Relaxed structures: Pb2FeNbO6

Shear strain was applied to Pb2FeNbO6 between [001] and [100]. The strain is the decrease of the right angle between them, in hundredths of a radian. Indices refer to the conventional cell of the ordered crystal (P4/mmm). Only the atoms relaxed in the strained cells.

Pb2FeNbO6 (P4/mmm), +1.5% shear strain between [001] and [100], spin-polarized, relaxed in PBEsol (VASP):
{"group": "P2/m", "cell": {"a": 3.954, "b": 3.954, "c": 7.907, "beta": 90.86}, "sites": [["Fe", "1c", 0, 0, 0.5], ["Nb", "1a", 0, 0, 0], ["O", "1b", 0, 0.5, 0], ["O", "1d", 0.5, 0, 0], ["O", "1f", 0, 0.5, 0.5], ["O", "1g", 0.5, 0, 0.5], ["O", "2m", 0.0023, 0, 0.2496], ["Pb", "2n", 0.4971, 0.5, 0.2819]]}

Pb2FeNbO6 (P4/mmm), +3% shear strain between [001] and [100], spin-polarized, relaxed in PBEsol (VASP):
{"group": "P2/m", "cell": {"a": 3.954, "b": 3.954, "c": 7.907, "beta": 91.72}, "sites": [["Fe", "1c", 0, 0, 0.5], ["Nb", "1a", 0, 0, 0], ["O", "1b", 0, 0.5, 0], ["O", "1d", 0.5, 0, 0], ["O", "1f", 0, 0.5, 0.5], ["O", "1g", 0.5, 0, 0.5], ["O", "2m", 0.0048, 0, 0.2496], ["Pb", "2n", 0.4932, 0.5, 0.2819]]}

Pb2FeNbO6 (P4/mmm), +4.5% shear strain between [001] and [100], spin-polarized, relaxed in PBEsol (VASP):
{"group": "P2/m", "cell": {"a": 3.955, "b": 3.954, "c": 7.909, "beta": 92.58}, "sites": [["Fe", "1c", 0, 0, 0.5], ["Nb", "1a", 0, 0, 0], ["O", "1b", 0, 0.5, 0], ["O", "1d", 0.5, 0, 0], ["O", "1f", 0, 0.5, 0.5], ["O", "1g", 0.5, 0, 0.5], ["O", "2m", 0.007, 0, 0.2496], ["Pb", "2n", 0.4904, 0.5, 0.2819]]}
